Relaxed structures from a DFT study of Ca on Si's site in Si3N4 (P31c)

They can include metastable forms and reference structures, such as a clean host or a free molecule. Learned potentials proposed many of the starting structures, and made any amorphous part.

A periodic cell (CaN48Si35, charge +3, net moment 1 μB), relaxed in DD-RSH-CAM:
84
Lattice="3.8763 -6.7139 5.6197 -7.7525 0 5.6197 -3.8763 -6.7139 -5.6197" pbc="T T T"
N -3.845 -6.681 -4.008
N -2.668 -8.837 -2.689
N -6.303 -6.705 -2.571
N -2.632 -4.557 -2.616
Si -3.552 -8.348 -1.331
N -1 -6.278 -1.284
N -4.917 -9.395 -1.224
N -3.85 -6.69 -1.185
N -8.754 -6.381 -1.25
Si -5.494 -6.122 -1.152
Si -2.577 -5.518 -1.199
N -5.573 -4.398 -1.192
N -1.125 -2.609 -1.243
N -1.191 -8.521 -0.45
Si -6.165 -9.563 0.012
Si -7.941 -7.26 0.007
Si -5.191 -3.276 0.045
Si -2.269 -2.886 0.032
N -2.344 -8.542 0.073
Si -0.283 -7.01 0.076
Ca -3.342 -11.054 0.24
N -6.284 -6.779 0.216
N -2.654 -4.564 0.224
N -5.45 -9.038 1.525
N -8.745 -6.998 1.523
Si 0.22 -11.652 1.638
N -1.253 -10.897 1.588
Si -10.284 -7.784 1.578
Si -5.461 -7.285 1.641
N -1.01 -6.898 1.605
N -5.005 -4.088 1.561
N -1.646 -2.293 1.551
Si -1.588 -0.547 1.65
Si -2.494 -7.727 1.733
N -3.842 -6.689 1.658
Si -3.535 -4.984 1.654
N -3.836 -11.191 2.538
N -7.729 -4.46 2.486
N 0.059 -4.474 2.531
Si 1.625 -3.787 2.69
Si -5.201 -10.172 2.818
Si -7.942 -6.139 2.783
Si -6.157 -3.824 2.808
Si -1.305 -3.438 2.8
Si -4.062 -12.9 2.859
Si -2.206 -10.54 2.88
Si -0.162 -6.142 2.877
Si -9.07 -3.456 2.884
N -6.488 -11.307 3.023
N -2.63 -8.835 3.009
N 1.418 -6.817 3.003
N -6.312 -6.7 3.01
N -2.575 -4.59 3.032
N -6.527 -2.142 3.012
N 2.102 -4.571 4.154
N -5.552 -4.416 4.337
Si -6.422 -12.313 4.432
N -4.939 -9.351 4.35
Si -3.471 -8.371 4.445
N -0.962 -6.341 4.411
Si 2.301 -6.284 4.382
Si -5.49 -6.147 4.422
Si -7.385 -1.724 4.446
N -3.844 -6.694 4.456
Si -2.536 -5.559 4.46
N 0.034 -8.968 5.339
N -3.832 -2.223 5.291
Si -5.179 -3.261 5.57
Si -5.661 -9.868 5.748
Si -0.212 -7.322 5.651
N -6.546 -11.257 5.811
N -2.569 -8.788 5.833
N -6.346 -6.858 5.781
N 1.426 -6.717 5.826
N -6.435 -2.096 5.806
N -2.58 -4.552 5.854
N -4.988 -4.086 7.081
N -5.466 -9.056 7.178
Si -5.482 -7.314 7.228
N -0.998 -6.993 7.173
N -3.867 -6.704 7.245
Si -3.531 -5.007 7.246
Si -2.532 -7.818 7.274
N -3.826 -6.741 10.056

A periodic cell (CaN48Si35, charge +2, net moment 2 μB), relaxed in DD-RSH-CAM:
84
Lattice="3.8763 -6.7139 5.6197 -7.7525 0 5.6197 -3.8763 -6.7139 -5.6197" pbc="T T T"
N -3.84 -6.695 -4.008
N -2.623 -8.839 -2.649
N -6.311 -6.704 -2.581
N -2.619 -4.562 -2.623
N -1.663 -11.247 -1.437
Si -3.524 -8.323 -1.31
N -8.762 -6.387 -1.262
N -1.018 -6.291 -1.305
N -4.901 -9.385 -1.228
N -3.866 -6.665 -1.197
Si -5.508 -6.121 -1.161
Si -2.582 -5.512 -1.202
N -5.597 -4.395 -1.17
N -1.125 -2.626 -1.245
N -1.146 -8.71 -0.185
Si -6.158 -9.573 0.001
Si -7.954 -7.271 -0.004
Si -0.297 -7.009 0.039
Si -2.271 -2.877 0.031
N -2.411 -8.61 0.115
Si -5.194 -3.27 0.055
Ca -3.17 -11.02 0.226
N -6.296 -6.782 0.207
N -2.662 -4.559 0.22
N -5.463 -9.038 1.525
N -8.75 -7.006 1.518
N -1.653 -2.285 1.549
Si 0.236 -11.67 1.637
N -1.223 -10.905 1.642
Si -10.284 -7.812 1.593
Si -5.475 -7.29 1.631
N -1.026 -6.918 1.571
N -3.85 -6.697 1.649
N -5.003 -4.084 1.57
Si -1.594 -0.538 1.63
Si -2.516 -7.756 1.728
Si -3.533 -4.986 1.654
N -3.828 -11.187 2.529
N -7.725 -4.461 2.477
N 0.046 -4.468 2.469
Si -4.071 -12.894 2.844
Si -5.198 -10.183 2.803
Si -7.949 -6.139 2.769
Si -0.16 -6.13 2.847
Si -6.157 -3.82 2.816
Si 1.646 -3.844 2.784
Si -1.287 -3.439 2.787
Si -2.207 -10.543 2.9
Si -9.065 -3.456 2.88
N -6.471 -11.323 3.002
N -2.627 -8.837 3.027
N 1.402 -6.838 2.984
N -6.318 -6.699 3.002
N -2.576 -4.585 3.029
N -6.532 -2.141 3.011
N -4.943 -9.357 4.342
Si 2.299 -6.181 4.336
N -5.561 -4.419 4.343
Si -6.447 -12.319 4.419
Si -3.479 -8.372 4.449
N -3.853 -6.695 4.448
N -0.968 -6.35 4.385
Si -5.496 -6.149 4.417
Si -7.396 -1.716 4.447
Si -2.533 -5.562 4.453
N 0.028 -8.963 5.339
N -3.836 -2.236 5.291
Si -0.198 -7.301 5.636
Si -5.191 -3.271 5.593
Si -5.658 -9.885 5.741
N -6.532 -11.277 5.813
N -2.581 -8.793 5.838
N -6.36 -6.877 5.762
N 1.435 -6.704 5.807
N -2.604 -4.556 5.84
N -6.444 -2.099 5.806
N -5.001 -4.094 7.092
N -5.461 -9.066 7.166
Si -5.497 -7.323 7.226
N -1.003 -6.995 7.161
N -3.878 -6.708 7.233
Si -3.55 -5.005 7.245
Si -2.539 -7.813 7.272
N -3.839 -6.751 10.043

A periodic cell (CaN48Si35, charge +4), relaxed in r2SCAN:
84
Lattice="3.8763 -6.7139 5.6197 -7.7525 0 5.6197 -3.8763 -6.7139 -5.6197" pbc="T T T"
N -3.869 -6.642 -4.007
N -2.707 -8.756 -2.665
N -6.347 -6.702 -2.56
N -2.683 -4.478 -2.564
N -8.758 -6.393 -1.252
N -1.096 -6.336 -1.326
Si -3.432 -8.271 -1.159
N -3.904 -6.628 -1.204
Si -5.525 -6.098 -1.153
Si -2.626 -5.501 -1.181
N -5.63 -4.379 -1.211
N -1.243 -2.335 -1.221
N -4.862 -9.371 -1.136
Si -7.915 -7.226 0.002
Si -5.257 -3.286 0.047
Ca -3.006 -10.985 0.064
Si -6.136 -9.565 0.056
N -2.281 -8.442 0.113
Si -0.559 -7.157 0.063
Si -2.357 -2.879 0.139
N -6.293 -6.731 0.237
N -2.622 -4.56 0.266
N -8.758 -6.947 1.497
N -1.24 -10.862 1.567
N -5.526 -9.019 1.582
N -5.029 -4.105 1.556
N -1.667 -2.282 1.614
Si 0.221 -11.619 1.654
Si -2.529 -7.784 1.68
Si -10.282 -7.672 1.657
Si -5.483 -7.269 1.662
N -1.044 -6.893 1.663
N -3.87 -6.687 1.706
Si -3.551 -5.003 1.688
Si -1.606 -0.533 1.704
Si 1.27 -3.47 2.021
N -3.847 -11.19 2.429
N -7.776 -4.408 2.585
N 0.007 -4.42 2.558
Si -4.095 -12.879 2.834
Si -2.237 -10.511 2.85
Si -5.211 -10.196 2.801
Si -7.981 -6.119 2.809
Si -6.148 -3.858 2.828
Si -0.186 -6.109 2.896
Si -9.13 -3.397 2.895
Si -1.375 -3.39 2.92
N -6.488 -11.373 3.031
N -2.635 -8.825 3.036
N -6.37 -6.694 3.011
N 1.422 -6.75 3.005
N -2.644 -4.548 3.092
N -6.457 -2.167 3.093
N -8.681 -10.205 4.225
N -4.942 -9.395 4.349
N -7.918 -9.415 4.379
Si 2.289 -7.14 4.394
N -0.987 -6.294 4.438
Si -5.574 -6.211 4.449
N -5.553 -4.462 4.351
Si -6.427 -12.348 4.46
Si -3.498 -8.387 4.451
N -3.907 -6.718 4.502
Si -2.6 -5.565 4.491
Si -7.262 -1.8 4.537
N -3.813 -2.198 5.276
N -0.022 -8.956 5.351
Si -5.026 -3.353 5.541
Si -0.283 -7.295 5.678
Si -5.647 -9.895 5.757
N -6.521 -6.928 5.756
N 1.417 -6.763 5.822
N -6.496 -11.313 5.858
N -2.642 -8.82 5.882
N -2.694 -4.542 5.873
N -6.487 -2.331 6.017
N -5.036 -4.152 7.092
N -5.518 -9.042 7.184
Si -5.573 -7.301 7.166
N -1.058 -7.005 7.193
Si -2.579 -7.842 7.311
N -3.932 -6.745 7.275
Si -3.573 -5.059 7.291
N -3.787 -6.843 10.12
